Relaxed structures: VW2MoS8

Hydrostatic pressure was applied to VW2MoS8. The atoms and the lattice relaxed at each pressure.

VW2MoS8 (P3m1), at 0.5 GPa, spin-polarized, relaxed in PBE+D3(BJ) (VASP):
{"group": "P3m1", "cell": {"a": 3.145, "c": 23.774}, "sites": [["Mo", "1a", 0, 0, 0.3722], ["S", "1a", 0, 0, 0.0633], ["S", "1a", 0, 0, 0.1876], ["S", "1a", 0, 0, 0.5583], ["S", "1a", 0, 0, 0.6909], ["S", "1b", "1/3", "2/3", 0.3064], ["S", "1b", "1/3", "2/3", 0.438], ["S", "1b", "1/3", "2/3", 0.8114], ["S", "1b", "1/3", "2/3", 0.944], ["V", "1b", "1/3", "2/3", 0.1255], ["W", "1a", 0, 0, 0.8777], ["W", "1b", "1/3", "2/3", 0.6246]]}

VW2MoS8 (P3m1), at 1 GPa, spin-polarized, relaxed in PBE+D3(BJ) (VASP):
{"group": "P3m1", "cell": {"a": 3.14, "c": 23.634}, "sites": [["Mo", "1a", 0, 0, 0.3722], ["S", "1a", 0, 0, 0.063], ["S", "1a", 0, 0, 0.188], ["S", "1a", 0, 0, 0.5579], ["S", "1a", 0, 0, 0.6913], ["S", "1b", "1/3", "2/3", 0.306], ["S", "1b", "1/3", "2/3", 0.4383], ["S", "1b", "1/3", "2/3", 0.8111], ["S", "1b", "1/3", "2/3", 0.9445], ["V", "1b", "1/3", "2/3", 0.1255], ["W", "1a", 0, 0, 0.8778], ["W", "1b", "1/3", "2/3", 0.6246]]}

VW2MoS8 (P3m1), at 1.5 GPa, spin-polarized, relaxed in PBE+D3(BJ) (VASP):
{"group": "P3m1", "cell": {"a": 3.136, "c": 23.505}, "sites": [["Mo", "1a", 0, 0, 0.3721], ["S", "1a", 0, 0, 0.0627], ["S", "1a", 0, 0, 0.1883], ["S", "1a", 0, 0, 0.5575], ["S", "1a", 0, 0, 0.6917], ["S", "1b", "1/3", "2/3", 0.3055], ["S", "1b", "1/3", "2/3", 0.4386], ["S", "1b", "1/3", "2/3", 0.8108], ["S", "1b", "1/3", "2/3", 0.9449], ["V", "1b", "1/3", "2/3", 0.1255], ["W", "1a", 0, 0, 0.8779], ["W", "1b", "1/3", "2/3", 0.6246]]}

VW2MoS8 (P3m1), at 2 GPa, spin-polarized, relaxed in PBE+D3(BJ) (VASP):
{"group": "P3m1", "cell": {"a": 3.131, "c": 23.392}, "sites": [["Mo", "1a", 0, 0, 0.372], ["S", "1a", 0, 0, 0.0624], ["S", "1a", 0, 0, 0.1885], ["S", "1a", 0, 0, 0.5571], ["S", "1a", 0, 0, 0.692], ["S", "1b", "1/3", "2/3", 0.3051], ["S", "1b", "1/3", "2/3", 0.4389], ["S", "1b", "1/3", "2/3", 0.8105], ["S", "1b", "1/3", "2/3", 0.9454], ["V", "1b", "1/3", "2/3", 0.1255], ["W", "1a", 0, 0, 0.878], ["W", "1b", "1/3", "2/3", 0.6246]]}
